Orthorhombic CoRuPt2Ni4 from first principles

This crystal was built from MnFePt2Ni4 (Pmmm; itself made from Ni3Fe by substitution) by replacing Mn by Co, then replacing Fe by Ru.

Method
The geometry is from LDA (VASP, 450 eV cutoff) under symmetry constraints. Values from the machine-learned potential SevenNet-l3i5 follow a separate relaxation.

Computing times, on virtual CPUs of a shared server
Method | k-points | One run
LDA (VASP) | 11×11×5 | 3.9 min on 4 CPUs
SevenNet-l3i5 | n/a | under 1 s on 1 CPU
One run is the wall time to compute the 8-atom cell from scratch, at fixed geometry with those k-points, plus any analysis of its bands, orbitals and charges, which differs between methods.

The density of states is a broadened average over interpolated bands, and can be 20% or more from the value at the Fermi level itself. The spins were started parallel, and another order may lie lower.

Structure
data_CoRuPt2Ni4
_symmetry_space_group_name_H-M 'Pmmm'
_symmetry_Int_Tables_number 47
_cell_length_a 3.534
_cell_length_b 3.647
_cell_length_c 7.265
_cell_angle_alpha 90
_cell_angle_beta 90
_cell_angle_gamma 90
loop_
_atom_site_label
_atom_site_fract_x
_atom_site_fract_y
_atom_site_fract_z
Co1 0 0 0.5
Ru1 0 0 0
Ni1 0.5 0 0.253
Ni2 0.5 0.5 0
Ni3 0.5 0.5 0.5
Pt1 0 0.5 0.2568

Properties
Property | Method and value
Formation energy (eV/atom) | LDA gives 0.018, SevenNet-l3i5 gives −0.023
Spin moment per atom (μB) | LDA gives 0.28
Volume per atom (Å³) | LDA gives 11.70, SevenNet-l3i5 gives 12.53
Bulk modulus (GPa) | SevenNet-l3i5 gives 218
Density of states at E_F (states/eV per atom) | LDA gives 1.49

It has no band gap in LDA.

Stability
At 0 K, SevenNet-l3i5 finds it unstable, with imaginary vibration in a supercell of 32 atoms (down to 49i cm⁻¹).